Relaxed structures: Y6ScGaN8

One point defect at a time was put into Y6ScGaN8: Sc-on-Y antisite (site 1 of 3); Ga-on-Y antisite (site 3 of 3). The perfect cell has 32 atoms. Its lattice was held, and the atoms relaxed.

Y6ScGaN8 (C2/m), relaxed in r2SCAN:
{"group": "C2/m", "cell": {"a": 22.031, "b": 3.369, "c": 5.906, "beta": 95.95}, "sites": [["Ga", "2d", 0, 0.5, 0.5], ["N", "4i", 0.0543, 0, 0.676], ["N", "4i", 0.0582, 0.5, 0.1718], ["N", "4i", 0.1849, 0, 0.0568], ["N", "4i", 0.1849, 0.5, 0.5587], ["Sc", "2a", 0, 0, 0], ["Y", "4i", 0.119, 0, 0.3687], ["Y", "4i", 0.1201, 0.5, 0.8663], ["Y", "4i", 0.2497, 0.5, 0.25]]}

Y6ScGaN8 (C2/m), relaxed in r2SCAN+D3(BJ):
{"group": "C2/m", "cell": {"a": 21.95, "b": 3.359, "c": 5.882, "beta": 95.88}, "sites": [["Ga", "2d", 0, 0.5, 0.5], ["N", "4i", 0.0542, 0, 0.6764], ["N", "4i", 0.058, 0.5, 0.1728], ["N", "4i", 0.1848, 0, 0.0571], ["N", "4i", 0.1849, 0.5, 0.5589], ["Sc", "2a", 0, 0, 0], ["Y", "4i", 0.119, 0, 0.369], ["Y", "4i", 0.12, 0.5, 0.8665], ["Y", "4i", 0.2497, 0.5, 0.25]]}

A neutral Sc-on-Y antisite (site 1 of 3) in Y6ScGaN8 (C2/m), 32-atom cell, relaxed in r2SCAN:
32
Lattice="0 6.739 0 0.5624 3.3695 -5.8796 -11.0153 -1.6847 0.0927" pbc="T T T"
Sc 0.47 10.056 -5.872
N -6.416 5.031 -5.463
N -6.434 8.405 -5.461
Y -2.16 5.027 -5.05
Sc -2.212 8.423 -5.13
N -9.314 3.408 -4.704
N -9.305 6.765 -4.739
Y -5.065 3.344 -4.352
Y -5.049 6.737 -4.352
N -0.926 3.218 -4.069
N -0.809 6.753 -3.974
Y -8.003 1.694 -3.622
Y -7.948 5.076 -3.636
N -3.748 1.66 -3.241
N -3.76 5.04 -3.225
Ga -10.676 0.198 -3.112
Ga -10.522 3.714 -3.065
N -6.679 3.352 -2.509
N -6.693 6.736 -2.501
Y -2.387 3.35 -2.156
Y -2.387 6.742 -2.148
N -9.643 1.633 -1.837
N -9.587 4.99 -1.818
Y -5.34 1.667 -1.404
Y -5.333 5.037 -1.4
N -1.239 1.681 -0.926
N -1.317 5.044 -0.843
Y -8.33 -0.037 -0.717
Y -8.301 3.339 -0.706
N -4.035 -0.059 -0.253
N -4.041 3.38 -0.256
Sc -0.061 3.376 -0.046

A neutral Sc-on-Y antisite (site 1 of 3) in Y6ScGaN8 (C2/m), 32-atom cell, relaxed in PBEsol:
32
Lattice="0 6.6957 0 0.5588 3.3478 -5.8387 -10.9299 -1.6739 0.0935" pbc="T T T"
Sc 0.48 10.005 -5.82
N -6.367 5.015 -5.433
N -6.382 8.373 -5.433
Sc -2.201 8.379 -5.091
Y -2.134 5.011 -5.008
N -9.23 3.361 -4.694
N -9.223 6.702 -4.723
Y -5.026 3.337 -4.326
Y -5.011 6.701 -4.324
N -0.886 3.23 -4.017
N -0.807 6.721 -3.953
Y -7.934 1.678 -3.609
Y -7.911 5.034 -3.615
N -3.712 1.663 -3.221
N -3.729 5.02 -3.204
Ga -10.615 6.742 -3.073
Ga -10.444 3.467 -2.974
N -6.625 3.339 -2.498
N -6.645 6.701 -2.492
Y -2.361 3.332 -2.135
Y -2.363 6.7 -2.13
N -9.582 1.706 -1.842
N -9.542 4.99 -1.825
Y -5.294 1.669 -1.398
Y -5.295 5.018 -1.396
N -1.222 1.672 -0.921
N -1.303 5.016 -0.831
Y -8.274 -0.007 -0.721
Y -8.23 3.344 -0.701
N -3.999 -0.048 -0.253
N -4.007 3.372 -0.255
Sc -0.064 3.369 -0.007

A neutral Sc-on-Y antisite (site 1 of 3) in Y6ScGaN8 (C2/m), 32-atom cell, relaxed in r2SCAN+D3(BJ):
32
Lattice="0 6.7181 0 0.557 3.3591 -5.856 -10.9745 -1.6795 0.0862" pbc="T T T"
Sc 0.472 10.034 -5.845
N -6.396 5.024 -5.451
N -6.414 8.392 -5.45
Sc -2.214 8.407 -5.111
Y -2.148 5.021 -5.027
N -9.278 3.384 -4.7
N -9.272 6.732 -4.729
Y -5.051 3.342 -4.339
Y -5.034 6.72 -4.338
N -0.911 3.214 -4.045
N -0.793 6.73 -3.949
Y -7.978 1.688 -3.618
Y -7.936 5.057 -3.627
N -3.731 1.661 -3.237
N -3.747 5.031 -3.217
Ga -10.658 6.829 -3.109
Ga -10.483 3.587 -3.011
N -6.654 3.346 -2.505
N -6.673 6.721 -2.499
Y -2.372 3.342 -2.147
Y -2.374 6.722 -2.14
N -9.627 1.683 -1.851
N -9.566 4.991 -1.824
Y -5.319 1.67 -1.403
Y -5.316 5.029 -1.401
N -1.227 1.676 -0.927
N -1.307 5.03 -0.843
Y -8.308 -0.019 -0.724
Y -8.267 3.344 -0.706
N -4.015 -0.054 -0.256
N -4.022 3.375 -0.259
Sc -0.061 3.373 -0.028

A neutral Ga-on-Y antisite (site 3 of 3) in Y6ScGaN8 (C2/m), 32-atom cell, relaxed in r2SCAN:
32
Lattice="0 6.739 0 0.5624 3.3695 -5.8796 -11.0153 -1.6847 0.0927" pbc="T T T"
Sc 0.391 6.731 -5.719
N -6.448 5.047 -5.447
N -6.513 8.419 -5.353
Y -2.223 5.007 -5.051
Y -2.214 8.409 -5.043
N -9.346 3.453 -4.821
N -9.347 6.689 -4.811
Y -5.126 3.354 -4.32
Y -5.123 6.73 -4.323
N -0.783 3.377 -3.968
N -0.9 6.657 -4.029
Y -8.066 5.058 -3.619
Ga -7.64 1.698 -3.416
Ga -10.443 0.351 -3.215
N -3.783 1.674 -3.212
Ga -10.547 3.294 -3.182
N -3.821 5.039 -3.196
N -6.705 3.325 -2.517
N -6.713 6.78 -2.519
N -9.364 1.723 -2.23
Y -2.395 3.352 -2.096
Y -2.371 6.721 -2.146
N -9.553 5.034 -1.776
Y -5.356 1.669 -1.37
Y -5.373 5.041 -1.399
N -1.283 1.68 -0.908
N -1.268 5.041 -0.91
Y -8.352 -0.012 -0.669
Y -8.355 3.355 -0.678
N -4.116 -0.036 -0.264
N -4.109 3.37 -0.269
Sc 0.001 6.748 -0.114

A neutral Ga-on-Y antisite (site 3 of 3) in Y6ScGaN8 (C2/m), 32-atom cell, relaxed in PBEsol:
32
Lattice="0 6.6957 0 0.5588 3.3478 -5.8387 -10.9299 -1.6739 0.0935" pbc="T T T"
Sc 0.417 6.695 -5.705
N -6.399 5.021 -5.419
N -6.429 8.369 -5.37
Y -2.193 5.005 -5.008
Y -2.196 8.379 -5.012
N -9.255 3.397 -4.769
N -9.256 6.651 -4.767
Y -5.085 3.342 -4.299
Y -5.078 6.698 -4.299
N -0.791 3.349 -3.95
N -0.865 6.686 -3.99
Y -7.992 5.023 -3.604
Ga -7.634 1.675 -3.425
N -3.756 1.674 -3.193
N -3.776 5.02 -3.184
Ga -10.45 3.211 -3.114
Ga -10.441 6.862 -3.119
N -6.661 3.309 -2.51
N -6.659 6.733 -2.511
N -9.339 1.677 -2.168
Y -2.382 3.346 -2.086
Y -2.346 6.694 -2.118
N -9.501 5.02 -1.787
Y -5.319 1.671 -1.373
Y -5.342 5.022 -1.391
N -1.251 1.685 -0.901
N -1.242 5.009 -0.905
Y -8.289 -0.001 -0.682
Y -8.288 3.346 -0.683
N -4.07 -0.012 -0.272
N -4.07 3.357 -0.275
Sc 0.003 6.695 -0.035

A neutral Ga-on-Y antisite (site 3 of 3) in Y6ScGaN8 (C2/m), 32-atom cell, relaxed in r2SCAN+D3(BJ):
32
Lattice="0 6.7181 0 0.557 3.3591 -5.856 -10.9745 -1.6795 0.0862" pbc="T T T"
Sc 0.404 6.711 -5.713
N -6.428 5.033 -5.434
N -6.481 8.394 -5.357
Y -2.21 5.002 -5.032
Y -2.204 8.39 -5.028
N -9.307 3.426 -4.791
N -9.308 6.677 -4.783
Y -5.111 3.346 -4.311
Y -5.105 6.713 -4.312
N -0.786 3.364 -3.956
N -0.884 6.66 -4.011
Y -8.035 5.042 -3.613
Ga -7.644 1.688 -3.419
Ga -10.439 0.29 -3.173
N -3.77 1.672 -3.205
N -3.803 5.027 -3.192
Ga -10.508 3.273 -3.148
N -6.691 3.312 -2.517
N -6.695 6.761 -2.519
N -9.362 1.704 -2.197
Y -2.388 3.348 -2.095
Y -2.356 6.706 -2.137
N -9.533 5.022 -1.786
Y -5.339 1.668 -1.375
Y -5.358 5.03 -1.397
N -1.262 1.683 -0.911
N -1.249 5.025 -0.914
Y -8.324 -0.009 -0.679
Y -8.324 3.348 -0.683
N -4.094 -0.029 -0.273
N -4.091 3.363 -0.276
Sc 0.004 6.724 -0.081
